Relaxed structures from a DFT study of interstitial Ti in GaN (P63mc)

They can include metastable forms and reference structures, such as a clean host or a free molecule. Learned potentials proposed many of the starting structures, and made any amorphous part.

A periodic cell (Ga36N36Ti, charge +2, atomic moments summing to 1.8 μB), relaxed in r2SCAN:
73
Lattice="9.5516 0 0 4.7758 8.2719 0 0 0 10.3689" pbc="T T T"
Ga 3.208 1.849 0.012
Ga 6.362 1.845 0.01
Ga 4.78 4.584 0.01
Ga 7.951 4.588 0.011
Ga 11.159 4.591 0.009
Ga 9.557 7.365 0.008
Ti 0.02 0.008 0.917
N 7.959 4.592 1.95
N 11.148 4.59 1.95
N 9.551 7.355 1.949
N 3.206 1.847 1.958
N 6.351 1.847 1.954
N 9.555 1.836 1.955
N 4.778 4.572 1.954
N 12.726 7.345 1.955
N 6.37 7.351 1.956
Ga 4.779 0.921 2.609
Ga 3.189 3.674 2.609
Ga 6.366 3.672 2.608
Ga 9.554 3.69 2.606
Ga 7.975 6.425 2.605
Ga 11.124 6.42 2.61
Ga 1.689 0.972 2.693
Ga 7.87 0.965 2.685
Ga 4.774 6.329 2.686
N 4.784 0.928 4.549
N 3.197 3.676 4.55
N 6.368 3.674 4.548
N 9.558 3.671 4.542
N 7.96 6.439 4.542
N 11.152 6.437 4.544
N 1.606 0.925 4.598
N 7.962 0.923 4.591
N 4.782 6.43 4.592
Ga 6.361 1.849 5.213
Ga 9.557 1.847 5.207
Ga 3.209 1.851 5.213
Ga 4.783 4.581 5.213
Ga 7.957 4.593 5.157
Ga 11.158 4.592 5.162
Ga 6.379 7.35 5.207
Ga 9.557 7.365 5.162
Ga 12.734 7.35 5.204
N 7.951 4.586 7.099
N 11.156 4.587 7.104
N 9.554 7.362 7.104
N 3.193 1.839 7.159
N 6.369 1.837 7.16
N 9.553 1.841 7.167
N 4.778 4.591 7.161
N 6.374 7.346 7.167
N 12.731 7.347 7.159
Ga 9.552 3.711 7.701
Ga 7.993 6.411 7.701
Ga 11.119 6.415 7.708
Ga 1.605 0.923 7.759
Ga 4.78 0.912 7.779
Ga 7.955 0.915 7.769
Ga 3.183 3.677 7.779
Ga 6.373 3.676 7.776
Ga 4.772 6.426 7.768
N 4.784 0.913 9.734
N 3.185 3.682 9.734
N 6.378 3.68 9.733
N 9.553 3.795 9.659
N 8.064 6.372 9.659
N 11.055 6.38 9.662
N 1.598 0.92 9.755
N 7.981 0.904 9.763
N 4.775 6.456 9.761
Ga 9.564 2.055 10.183
Ga 12.547 7.242 10.243
Ga 6.563 7.252 10.182

A periodic cell (Ga36N36Ti), relaxed in r2SCAN:
73
Lattice="9.5516 0 0 4.7758 8.2719 0 0 0 10.3689" pbc="T T T"
Ga 3.203 1.837 0.038
Ga 7.956 4.59 0.014
Ga 11.142 4.59 0.03
Ga 9.538 7.349 0.015
Ga 6.386 1.819 0.073
Ga 4.788 4.609 0.055
Ti 9.37 0.155 1.391
N 9.927 2.013 1.734
N 12.685 7.039 1.731
N 6.408 7.389 1.899
N 3.27 1.863 1.985
N 6.323 1.859 2.024
N 4.811 4.599 2.004
N 7.966 4.58 1.965
N 11.146 4.598 1.97
N 9.537 7.348 1.964
Ga 4.786 0.91 2.636
Ga 3.201 3.697 2.598
Ga 6.368 3.676 2.639
Ga 9.578 3.671 2.577
Ga 7.955 6.423 2.586
Ga 11.125 6.413 2.579
Ga 1.746 0.999 2.719
Ga 4.741 6.384 2.732
Ga 7.82 0.955 2.872
N 9.543 3.656 4.535
N 7.952 6.43 4.535
N 11.145 6.438 4.54
N 1.614 0.936 4.628
N 4.767 0.921 4.582
N 3.192 3.676 4.552
N 6.356 3.677 4.587
N 4.762 6.412 4.646
N 7.874 0.945 4.781
Ga 9.54 1.831 5.222
Ga 3.206 1.859 5.239
Ga 4.77 4.575 5.246
Ga 7.953 4.59 5.178
Ga 11.148 4.585 5.154
Ga 6.371 7.349 5.195
Ga 9.544 7.355 5.177
Ga 6.301 1.872 5.303
Ga 12.72 7.347 5.252
N 7.939 4.585 7.121
N 11.153 4.574 7.097
N 6.373 7.34 7.135
N 9.535 7.362 7.118
N 3.203 1.849 7.173
N 6.343 1.846 7.234
N 9.551 1.833 7.18
N 4.773 4.575 7.186
N 12.723 7.334 7.2
Ga 1.619 0.906 7.744
Ga 9.547 3.704 7.719
Ga 7.969 6.416 7.749
Ga 11.096 6.401 7.718
Ga 4.768 0.909 7.833
Ga 7.945 0.915 7.809
Ga 3.179 3.676 7.82
Ga 6.362 3.676 7.839
Ga 4.79 6.417 7.769
N 11.038 6.37 9.643
N 1.652 0.905 9.679
N 9.55 3.765 9.652
N 4.806 6.432 9.719
N 7.998 6.396 9.687
N 4.789 0.91 9.774
N 7.98 0.893 9.799
N 3.189 3.686 9.772
N 6.37 3.666 9.786
Ga 9.656 1.981 10.155
Ga 12.616 7.197 10.173
Ga 6.465 7.324 10.28

A periodic cell (Ga36N36Ti, atomic moments summing to 1.8 μB), relaxed in r2SCAN:
73
Lattice="9.5516 0 0 4.7758 8.2719 0 0 0 10.3689" pbc="T T T"
Ga 3.195 1.842 0.018
Ga 6.364 1.841 0.019
Ga 4.777 4.591 0.02
Ga 7.955 4.59 0.01
Ga 11.154 4.59 0.008
Ga 9.555 7.36 0.006
Ti 14.321 8.267 0.987
N 9.569 1.918 1.915
N 6.452 7.32 1.924
N 12.666 7.312 1.913
N 3.205 1.846 1.966
N 6.363 1.846 1.967
N 4.783 4.587 1.968
N 7.963 4.593 1.955
N 11.152 4.592 1.952
N 9.556 7.355 1.95
Ga 4.782 0.92 2.604
Ga 3.193 3.675 2.604
Ga 6.37 3.675 2.607
Ga 9.559 3.703 2.605
Ga 7.994 6.418 2.608
Ga 11.121 6.416 2.601
Ga 1.652 0.949 2.663
Ga 7.913 0.946 2.662
Ga 4.782 6.38 2.663
N 4.783 0.928 4.548
N 3.199 3.673 4.549
N 9.558 3.673 4.547
N 7.965 6.434 4.55
N 11.152 6.436 4.545
N 1.605 0.923 4.585
N 7.958 0.923 4.584
N 6.368 3.674 4.552
N 4.782 6.428 4.584
Ga 3.202 1.845 5.208
Ga 6.364 1.846 5.209
Ga 9.559 1.84 5.2
Ga 4.783 4.586 5.211
Ga 7.958 4.591 5.163
Ga 11.162 4.59 5.158
Ga 6.377 7.353 5.2
Ga 9.559 7.366 5.16
Ga 12.74 7.353 5.199
N 7.949 4.586 7.101
N 11.159 4.583 7.096
N 9.552 7.367 7.097
N 3.189 1.839 7.158
N 6.367 1.84 7.159
N 9.554 1.839 7.159
N 4.779 4.593 7.161
N 12.733 7.349 7.16
N 6.372 7.35 7.159
Ga 9.554 3.706 7.706
Ga 7.989 6.415 7.706
Ga 11.115 6.412 7.702
Ga 1.6 0.92 7.786
Ga 4.777 0.915 7.785
Ga 7.955 0.921 7.783
Ga 3.184 3.676 7.787
Ga 6.371 3.676 7.789
Ga 4.778 6.427 7.787
N 9.552 3.792 9.646
N 8.061 6.373 9.645
N 11.041 6.371 9.64
N 4.778 0.914 9.736
N 3.183 3.679 9.739
N 6.372 3.678 9.741
N 1.59 0.915 9.767
N 7.964 0.917 9.764
N 4.777 6.443 9.768
Ga 9.557 2.052 10.224
Ga 6.563 7.248 10.235
Ga 12.546 7.246 10.214

A periodic cell (Ga36N36Ti, charge +1, atomic moments summing to 0.8 μB), relaxed in r2SCAN:
73
Lattice="9.5516 0 0 4.7758 8.2719 0 0 0 10.3689" pbc="T T T"
Ga 3.22 1.842 0.029
Ga 4.794 4.579 0.034
Ga 7.95 4.602 0.017
Ga 11.148 4.594 0.023
Ga 9.535 7.356 0.017
Ga 6.414 1.812 0.074
Ti 9.351 0.171 1.338
N 9.863 2.026 1.732
N 12.692 7.062 1.768
N 3.271 1.847 1.976
N 6.386 1.818 2.028
N 4.815 4.548 1.98
N 7.953 4.599 1.964
N 11.154 4.594 1.963
N 9.525 7.349 1.965
N 6.323 7.399 1.95
Ga 4.806 0.91 2.64
Ga 6.384 3.648 2.64
Ga 3.198 3.679 2.599
Ga 9.567 3.705 2.583
Ga 7.939 6.434 2.601
Ga 11.106 6.405 2.593
Ga 1.727 1.024 2.714
Ga 4.731 6.311 2.708
Ga 7.874 0.916 2.894
N 3.19 3.677 4.547
N 9.539 3.661 4.538
N 7.943 6.439 4.542
N 11.138 6.442 4.547
N 1.598 0.943 4.616
N 4.771 0.924 4.583
N 6.358 3.671 4.585
N 4.754 6.423 4.615
N 7.897 0.935 4.786
Ga 11.148 4.587 5.15
Ga 9.542 1.846 5.245
Ga 3.206 1.859 5.228
Ga 4.771 4.575 5.229
Ga 7.946 4.597 5.179
Ga 6.363 7.353 5.197
Ga 9.537 7.361 5.184
Ga 6.312 1.865 5.303
Ga 12.713 7.337 5.263
N 7.937 4.599 7.123
N 11.155 4.58 7.092
N 6.364 7.345 7.137
N 9.53 7.362 7.127
N 3.206 1.846 7.164
N 6.36 1.837 7.238
N 9.558 1.843 7.2
N 4.777 4.575 7.17
N 12.724 7.33 7.211
Ga 1.626 0.909 7.747
Ga 9.546 3.724 7.712
Ga 11.091 6.402 7.721
Ga 4.774 0.911 7.829
Ga 7.96 0.911 7.811
Ga 3.179 3.677 7.803
Ga 6.368 3.674 7.828
Ga 4.79 6.409 7.769
Ga 7.96 6.426 7.759
N 9.545 3.801 9.644
N 1.653 0.913 9.694
N 4.8 6.415 9.726
N 7.977 6.418 9.712
N 11.035 6.38 9.652
N 4.81 0.914 9.776
N 8.027 0.878 9.821
N 3.187 3.683 9.756
N 6.385 3.651 9.777
Ga 9.674 2.023 10.126
Ga 12.619 7.173 10.171
Ga 6.438 7.327 10.283

A periodic cell (Ga36N36Ti, charge +1, atomic moments summing to 2.5 μB), relaxed in r2SCAN:
73
Lattice="9.5516 0 0 4.7758 8.2719 0 0 0 10.3689" pbc="T T T"
Ga 3.196 1.843 0.018
Ga 6.362 1.843 0.017
Ga 4.779 4.588 0.017
Ga 7.955 4.59 0.01
Ga 11.156 4.591 0.008
Ga 9.556 7.362 0.007
Ti 4.778 8.27 0.975
N 9.557 1.909 1.926
N 6.438 7.316 1.935
N 12.68 7.319 1.928
N 9.556 7.355 1.95
N 3.2 1.844 1.965
N 6.359 1.845 1.965
N 4.78 4.583 1.965
N 7.961 4.592 1.953
N 11.151 4.592 1.951
Ga 4.779 0.92 2.605
Ga 3.191 3.674 2.605
Ga 6.369 3.674 2.606
Ga 9.557 3.703 2.607
Ga 7.992 6.417 2.608
Ga 11.123 6.418 2.603
Ga 1.653 0.95 2.663
Ga 7.907 0.951 2.662
Ga 4.781 6.371 2.663
N 4.783 0.928 4.549
N 3.199 3.674 4.549
N 6.37 3.675 4.55
N 9.559 3.675 4.548
N 7.966 6.436 4.55
N 11.153 6.436 4.545
N 1.605 0.924 4.583
N 7.961 0.925 4.582
N 4.784 6.43 4.582
Ga 3.202 1.847 5.208
Ga 6.364 1.848 5.207
Ga 9.559 1.843 5.2
Ga 4.784 4.586 5.208
Ga 7.958 4.592 5.164
Ga 11.161 4.592 5.162
Ga 6.379 7.353 5.2
Ga 9.56 7.366 5.163
Ga 12.74 7.353 5.197
N 7.949 4.585 7.104
N 11.158 4.584 7.101
N 9.552 7.365 7.102
N 3.188 1.837 7.157
N 6.366 1.838 7.157
N 9.553 1.839 7.16
N 4.778 4.591 7.158
N 6.372 7.349 7.16
N 12.734 7.349 7.158
Ga 9.553 3.707 7.707
Ga 7.989 6.415 7.707
Ga 11.117 6.414 7.704
Ga 1.6 0.919 7.782
Ga 4.777 0.915 7.784
Ga 7.953 0.92 7.778
Ga 3.184 3.675 7.785
Ga 6.37 3.675 7.785
Ga 4.777 6.425 7.781
N 11.05 6.376 9.648
N 4.78 0.915 9.737
N 3.184 3.678 9.738
N 6.374 3.678 9.739
N 9.554 3.79 9.652
N 8.061 6.375 9.652
N 1.592 0.916 9.766
N 7.965 0.92 9.76
N 4.781 6.439 9.764
Ga 9.555 2.049 10.219
Ga 6.558 7.247 10.229
Ga 12.553 7.249 10.214

A periodic cell (Ga36N36Ti, charge +3, atomic moments summing to 0.9 μB), relaxed in r2SCAN:
73
Lattice="9.5516 0 0 4.7758 8.2719 0 0 0 10.3689" pbc="T T T"
Ga 6.365 1.847 0.009
Ga 3.213 1.853 0.007
Ga 4.783 4.585 0.009
Ga 7.954 4.59 0.001
Ga 11.158 4.59 -0.001
Ti 4.788 8.269 1.128
N 9.557 1.812 1.893
N 7.954 4.589 1.942
N 11.15 4.586 1.943
N 6.35 7.366 1.895
N 9.549 7.358 1.942
N 12.742 7.354 1.891
N 6.348 1.85 1.955
N 3.212 1.851 1.954
N 4.778 4.566 1.955
Ga 4.779 0.921 2.614
Ga 3.19 3.673 2.614
Ga 6.366 3.672 2.616
Ga 9.551 3.703 2.595
Ga 7.986 6.415 2.595
Ga 11.111 6.412 2.598
Ga 1.726 0.996 2.733
Ga 7.83 0.98 2.733
Ga 4.765 6.282 2.736
N 4.783 0.93 4.55
N 9.557 3.664 4.526
N 7.953 6.442 4.526
N 11.157 6.44 4.529
N 1.605 0.925 4.608
N 7.961 0.922 4.609
N 3.199 3.675 4.55
N 6.366 3.673 4.552
N 4.78 6.429 4.61
Ga 3.216 1.855 5.225
Ga 6.352 1.853 5.228
Ga 9.557 1.853 5.22
Ga 4.782 4.57 5.229
Ga 7.957 4.592 5.154
Ga 11.159 4.59 5.155
Ga 6.384 7.349 5.22
Ga 12.728 7.347 5.222
Ga 9.556 7.366 5.154
N 7.951 4.587 7.094
N 11.157 4.585 7.095
N 9.552 7.364 7.094
N 3.194 1.84 7.165
N 6.369 1.838 7.17
N 9.554 1.844 7.173
N 4.779 4.591 7.171
N 6.376 7.347 7.173
N 12.73 7.346 7.174
Ga 9.553 3.719 7.699
Ga 8 6.409 7.698
Ga 11.107 6.409 7.699
Ga 1.608 0.925 7.751
Ga 4.78 0.911 7.781
Ga 7.955 0.92 7.76
Ga 3.182 3.679 7.782
Ga 6.376 3.677 7.782
Ga 4.776 6.423 7.76
N 4.788 0.914 9.736
N 3.187 3.685 9.737
N 6.379 3.68 9.738
N 9.555 3.783 9.658
N 8.055 6.38 9.657
N 11.057 6.381 9.656
N 1.59 0.916 9.766
N 7.998 0.9 9.78
N 4.779 6.473 9.782
Ga 9.568 2.022 10.127
Ga 6.537 7.272 10.119
Ga 12.573 7.258 10.146
Ga 9.557 7.365 10.367

A periodic cell (Ga36N36Ti, charge +4), relaxed in r2SCAN:
73
Lattice="9.5516 0 0 4.7758 8.2719 0 0 0 10.3689" pbc="T T T"
Ga 9.592 1.885 0.025
Ga 4.776 4.618 0.024
Ga 7.955 4.629 0.018
Ga 6.375 7.364 0.017
Ga 9.457 7.32 0.088
Ga 6.343 2.037 0.208
Ga 12.873 7.268 0.203
N 3.193 1.848 1.911
N 11.141 4.631 1.91
N 6.356 7.353 1.95
N 9.536 1.85 1.965
N 4.769 4.613 1.961
N 7.936 4.616 1.95
N 9.537 7.363 1.981
N 6.358 1.859 2.078
N 12.732 7.368 2.074
Ga 1.601 0.914 2.545
Ga 9.536 3.719 2.544
Ga 4.737 0.923 2.619
Ga 3.179 3.694 2.565
Ga 6.355 3.736 2.643
Ga 4.803 6.425 2.643
Ga 7.929 6.436 2.619
Ga 11.114 6.429 2.62
Ga 7.97 0.948 2.659
N 1.608 0.907 4.482
N 3.175 3.695 4.512
N 9.532 3.734 4.482
N 4.736 0.919 4.567
N 6.346 3.703 4.585
N 4.769 6.437 4.585
N 7.93 6.439 4.563
N 11.104 6.436 4.565
N 7.963 0.945 4.713
Ga 9.677 1.936 5.046
Ga 3.14 1.872 5.123
Ga 6.272 1.885 5.114
Ga 11.132 4.579 5.124
Ga 12.709 7.281 5.118
Ga 4.75 4.604 5.202
Ga 7.948 4.608 5.19
Ga 6.354 7.37 5.191
Ga 9.506 7.35 5.161
Ga 8.085 1.007 6.935
N 9.648 1.917 7.026
N 3.079 1.89 7.084
N 11.117 4.516 7.085
N 7.927 4.577 7.141
N 6.319 7.365 7.143
N 6.333 1.753 7.218
N 4.751 4.599 7.153
N 9.515 7.354 7.151
N 12.633 7.389 7.208
Ga 4.557 0.953 7.595
Ga 11.049 6.267 7.602
Ga 1.55 0.913 7.777
Ga 3.171 3.693 7.771
Ga 6.342 3.682 7.804
Ga 9.508 3.677 7.777
Ga 4.753 6.436 7.803
Ga 7.894 6.415 7.775
Ti 6.586 0.161 8.833
N 1.592 0.93 9.72
N 4.888 0.906 9.66
N 3.193 3.704 9.71
N 6.365 3.72 9.745
N 9.543 3.705 9.719
N 4.793 6.443 9.744
N 7.951 6.45 9.718
N 11.169 6.576 9.66
N 7.913 0.916 9.823
Ga 3.164 1.878 10.353
Ga 11.149 4.595 10.352

A periodic cell (Ga36N36Ti, charge +3, atomic moments summing to 0.9 μB), relaxed in r2SCAN:
73
Lattice="9.5516 0 0 4.7758 8.2719 0 0 0 10.3689" pbc="T T T"
Ga 9.57 1.86 0.013
Ga 7.986 4.611 0.034
Ga 11.155 4.611 0.033
Ga 6.385 7.344 0.019
Ga 9.568 7.344 0.016
Ga 12.75 7.341 0.02
Ti 4.79 3.111 0.988
N 3.244 1.921 1.914
N 6.338 1.923 1.919
N 9.564 1.875 1.953
N 7.991 4.637 1.979
N 11.141 4.636 1.978
N 6.384 7.379 1.961
N 9.566 7.375 1.955
N 12.745 7.379 1.96
N 4.795 4.598 2.092
Ga 1.592 0.948 2.595
Ga 7.984 0.948 2.594
Ga 9.566 3.708 2.623
Ga 4.789 6.497 2.637
Ga 7.985 6.47 2.618
Ga 11.146 6.469 2.618
Ga 4.791 0.876 2.661
Ga 6.526 3.749 2.785
Ga 3.056 3.752 2.784
N 1.619 0.962 4.527
N 7.968 0.961 4.527
N 4.793 0.944 4.574
N 9.568 3.711 4.562
N 4.792 6.46 4.582
N 7.988 6.459 4.554
N 11.149 6.459 4.555
N 3.192 3.711 4.669
N 6.393 3.71 4.67
Ga 3.2 1.842 5.216
Ga 6.387 1.841 5.214
Ga 9.569 1.875 5.171
Ga 8.011 4.646 5.236
Ga 11.124 4.647 5.238
Ga 6.409 7.39 5.153
Ga 9.568 7.371 5.215
Ga 12.728 7.39 5.153
Ga 4.793 4.641 5.254
N 9.565 1.861 7.121
N 6.412 7.382 7.091
N 12.712 7.382 7.093
N 3.196 1.829 7.164
N 6.384 1.826 7.162
N 7.989 4.618 7.176
N 11.138 4.619 7.178
N 9.561 7.364 7.167
N 4.79 4.627 7.291
Ga 1.581 0.921 7.736
Ga 8 0.92 7.736
Ga 3.129 3.648 7.728
Ga 6.452 3.643 7.725
Ga 4.787 6.589 7.653
Ga 4.789 0.918 7.782
Ga 9.563 3.683 7.807
Ga 7.97 6.456 7.793
Ga 11.152 6.457 7.793
Ga 4.797 4.766 9.587
N 4.791 6.583 9.629
N 1.536 0.879 9.691
N 8.054 0.876 9.69
N 7.965 6.44 9.747
N 11.17 6.44 9.747
N 4.793 0.958 9.77
N 3.215 3.639 9.77
N 6.375 3.638 9.771
N 9.57 3.686 9.758
Ga 3.06 1.718 10.254
Ga 6.529 1.716 10.257

A periodic cell (Ga36N36Ti, charge +3, atomic moments summing to 0.9 μB), relaxed in r2SCAN:
73
Lattice="9.5516 0 0 4.7758 8.2719 0 0 0 10.3689" pbc="T T T"
Ga 6.352 1.872 0.004
Ga 4.759 4.62 0.015
Ga 7.945 4.621 0.015
Ga 6.352 7.389 0.017
N 3.072 1.925 1.898
N 9.62 1.922 1.898
N 11.124 4.494 1.875
N 6.347 1.809 2.015
N 4.75 4.619 1.971
N 7.943 4.622 1.971
N 6.345 7.386 1.971
N 9.545 7.414 2.007
N 12.697 7.415 2.01
Ga 11.12 6.266 2.214
Ga 4.576 1.061 2.444
Ga 8.116 1.062 2.442
Ga 1.571 0.936 2.604
Ga 3.174 3.714 2.609
Ga 6.348 3.712 2.611
Ga 9.519 3.714 2.608
Ga 4.772 6.453 2.616
Ga 7.919 6.456 2.616
Ti 11.126 8.16 3.624
N 1.573 0.941 4.547
N 4.778 0.922 4.519
N 7.915 0.926 4.515
N 3.17 3.71 4.549
N 9.53 3.711 4.549
N 6.348 3.717 4.553
N 4.783 6.444 4.56
N 7.918 6.444 4.56
N 11.119 6.503 4.551
Ga 3.142 1.879 5.204
Ga 9.555 1.88 5.205
Ga 4.767 4.62 5.215
Ga 7.931 4.619 5.215
Ga 11.126 4.597 5.208
Ga 6.35 7.378 5.215
Ga 6.345 1.969 5.291
Ga 9.38 7.34 5.343
Ga 12.871 7.338 5.342
N 3.17 1.857 7.133
N 9.524 1.858 7.134
N 11.123 4.635 7.14
N 6.348 1.866 7.189
N 4.764 4.622 7.153
N 7.928 4.624 7.152
N 6.346 7.371 7.153
N 9.521 7.377 7.221
N 12.724 7.377 7.219
Ga 1.572 0.934 7.769
Ga 4.748 0.96 7.818
Ga 7.946 0.96 7.821
Ga 3.175 3.705 7.759
Ga 6.347 3.716 7.824
Ga 9.517 3.707 7.759
Ga 4.781 6.442 7.829
Ga 7.912 6.443 7.83
Ga 11.122 6.452 7.824
N 1.579 0.939 9.71
N 3.185 3.709 9.698
N 9.52 3.71 9.698
N 4.755 0.96 9.768
N 7.951 0.96 9.772
N 6.352 3.703 9.772
N 4.766 6.459 9.772
N 7.938 6.46 9.772
N 11.128 6.459 9.795
Ga 3.139 1.889 10.31
Ga 9.57 1.889 10.309
Ga 11.129 4.565 10.276
Ga 9.514 7.396 10.348
Ga 12.742 7.394 10.35

A periodic cell (Ga36N36Ti, charge +4), relaxed in r2SCAN:
73
Lattice="9.5516 0 0 4.7758 8.2719 0 0 0 10.3689" pbc="T T T"
Ga 9.571 1.868 0.008
Ga 7.979 4.612 0.035
Ga 11.162 4.613 0.035
Ga 6.388 7.347 0.015
Ga 9.57 7.325 0.011
Ga 12.749 7.345 0.016
Ti 4.788 3.019 1.077
N 9.565 1.885 1.949
N 3.281 1.957 1.891
N 6.299 1.961 1.895
N 7.993 4.642 1.977
N 11.139 4.642 1.977
N 6.388 7.382 1.957
N 9.566 7.374 1.953
N 12.742 7.383 1.957
N 4.792 4.567 2.053
Ga 1.576 0.944 2.595
Ga 7.998 0.946 2.593
Ga 9.565 3.716 2.631
Ga 4.789 6.505 2.629
Ga 7.984 6.471 2.624
Ga 11.147 6.471 2.624
Ga 4.788 0.838 2.696
Ga 3.035 3.782 2.809
Ga 6.543 3.781 2.805
N 1.622 0.967 4.519
N 7.963 0.967 4.518
N 4.793 0.944 4.586
N 9.567 3.717 4.566
N 4.791 6.458 4.57
N 7.987 6.459 4.556
N 11.15 6.458 4.557
N 3.194 3.716 4.679
N 6.387 3.715 4.676
Ga 6.408 7.391 5.149
Ga 3.195 1.845 5.22
Ga 6.391 1.845 5.218
Ga 9.568 1.881 5.166
Ga 8.012 4.65 5.249
Ga 9.568 7.36 5.222
Ga 12.727 7.392 5.151
Ga 11.119 4.65 5.252
Ga 4.792 4.652 5.267
N 9.565 1.864 7.114
N 6.412 7.382 7.087
N 12.713 7.383 7.089
N 3.197 1.827 7.168
N 6.384 1.826 7.166
N 7.986 4.614 7.188
N 11.143 4.614 7.191
N 9.562 7.353 7.167
N 4.791 4.631 7.31
Ga 1.575 0.92 7.724
Ga 8.006 0.919 7.725
Ga 3.135 3.644 7.72
Ga 6.448 3.642 7.72
Ga 4.787 6.602 7.658
Ga 4.791 0.904 7.758
Ga 9.563 3.683 7.81
Ga 7.967 6.454 7.794
Ga 11.157 6.455 7.794
Ga 4.796 4.772 9.573
N 4.792 6.586 9.639
N 1.535 0.885 9.687
N 8.057 0.882 9.687
N 7.963 6.435 9.747
N 11.177 6.435 9.747
N 4.796 0.931 9.755
N 3.263 3.635 9.807
N 6.331 3.636 9.805
N 9.571 3.691 9.761
Ga 3.08 1.707 10.183
Ga 6.511 1.709 10.185

A periodic cell (Ga70N70Ti, charge +4), relaxed in r2SCAN:
141
Lattice="9.5516 5.5146 -5.1844 3.1839 11.0292 5.1844 11.1435 -2.7573 5.1844" pbc="T T T"
Ti 9.541 5.513 -4.082
N 8.038 4.645 -3.284
N 11.059 4.648 -3.288
N 9.552 7.259 -3.286
Ga 6.325 3.655 -2.595
Ga 9.553 3.488 -2.448
Ga 7.794 6.533 -2.447
Ga 11.307 6.53 -2.446
N 6.381 3.687 -0.666
N 12.727 3.693 -0.667
N 9.561 9.177 -0.667
N 1.549 0.896 -0.596
N 9.554 3.674 -0.588
N 15.925 3.675 -0.642
N 7.957 6.44 -0.587
N 11.157 6.443 -0.583
N 14.334 6.442 -0.636
N 12.744 9.194 -0.636
N 11.144 11.955 -0.642
Ga 6.37 1.845 -0.001
Ga 9.535 1.808 0.025
Ga 12.727 1.847 -0.019
Ga 3.207 1.855 0.008
Ga 4.78 4.6 -0.001
Ga 7.947 4.591 0.036
Ga 11.161 4.595 0.04
Ga 14.326 4.612 0
Ga 17.486 4.61 0.01
Ga 6.33 7.359 0.025
Ga 9.558 7.372 0.04
Ga 15.921 7.361 0.013
Ga 7.961 10.102 -0.019
Ga 11.156 10.104 -0.001
Ga 14.334 10.11 0.012
Ga 12.734 12.841 0.009
Ga 12.775 7.377 0.051
N 4.764 -0.902 1.944
N 6.378 1.847 1.945
N 15.931 1.847 1.939
N 12.759 1.864 1.929
N 1.598 4.581 1.944
N 4.786 4.605 1.945
N 14.317 4.61 1.945
N 19.102 7.33 1.944
N 7.991 10.122 1.929
N 11.148 10.1 1.945
N 9.562 12.878 1.939
N 15.896 12.883 1.944
N 3.226 1.865 1.952
N 9.535 1.853 1.953
N 7.953 4.595 1.958
N 11.139 4.6 1.966
N 17.465 4.619 1.955
N 6.369 7.336 1.953
N 9.551 7.352 1.966
N 12.739 7.358 1.982
N 15.914 7.363 1.962
N 14.331 10.105 1.962
N 17.507 10.111 1.955
N 12.729 12.821 1.954
Ga 11.151 0.993 2.515
Ga 6.432 9.165 2.515
Ga 4.817 0.93 2.608
Ga 7.958 0.927 2.597
Ga 14.326 0.926 2.584
Ga 3.211 3.711 2.608
Ga 6.368 3.679 2.605
Ga 9.543 3.691 2.598
Ga 12.737 3.695 2.595
Ga 15.871 3.681 2.599
Ga 4.779 6.433 2.597
Ga 7.965 6.424 2.598
Ga 11.147 6.439 2.608
Ga 14.329 6.442 2.608
Ga 17.486 6.467 2.606
Ga 20.698 6.481 2.588
Ga 9.566 9.188 2.594
Ga 12.74 9.194 2.608
Ga 15.92 9.194 2.604
Ga 19.092 9.188 2.584
Ga 7.962 11.949 2.584
Ga 11.12 11.91 2.598
Ga 14.341 11.915 2.606
Ga 17.5 11.946 2.584
Ga 15.959 14.69 2.588
N 7.968 0.911 4.549
N 14.326 0.913 4.539
N 11.151 1.069 4.488
N 6.368 3.678 4.55
N 9.543 3.693 4.54
N 12.749 3.701 4.541
N 15.91 3.673 4.543
N 4.772 6.446 4.549
N 7.968 6.421 4.54
N 6.499 9.125 4.487
N 9.577 9.194 4.541
N 19.086 9.171 4.534
N 11.133 11.946 4.543
N 17.484 11.946 4.535
N 20.564 11.874 4.477
N 7.951 11.953 4.539
N 9.601 -1.864 4.597
N 11.145 6.437 4.558
N 14.331 6.443 4.568
N 17.507 6.426 4.555
N 3.184 9.248 4.597
N 12.743 9.194 4.567
N 15.916 9.191 4.565
N 14.316 11.952 4.555
Ga 11.148 -0.704 4.89
Ga 4.962 10.01 4.893
Ga 22.1 12.761 4.877
Ga 9.516 1.887 5.183
Ga 12.78 1.892 5.182
Ga 7.957 4.597 5.189
Ga 11.141 4.594 5.164
Ga 14.328 4.61 5.189
Ga 6.39 7.301 5.182
Ga 9.546 7.357 5.164
Ga 12.73 7.354 5.18
Ga 15.92 7.358 5.184
Ga 8.025 10.126 5.181
Ga 11.153 10.109 5.189
Ga 14.33 10.113 5.184
Ga 17.508 10.11 5.173
Ga 20.669 10.053 5.175
Ga 19.039 12.876 5.175
N 11.135 4.567 7.114
N 9.52 7.365 7.114
N 17.514 10.115 7.141
N 14.324 4.593 7.153
N 12.717 7.346 7.173
N 15.937 7.346 7.173
N 11.137 10.114 7.154
N 14.328 10.133 7.173
Ga 11.076 6.398 7.683
Ga 14.326 6.425 7.726
Ga 12.725 9.2 7.726
Ga 15.93 9.2 7.724
Ga 12.726 3.676 7.772
Ga 9.544 9.188 7.773
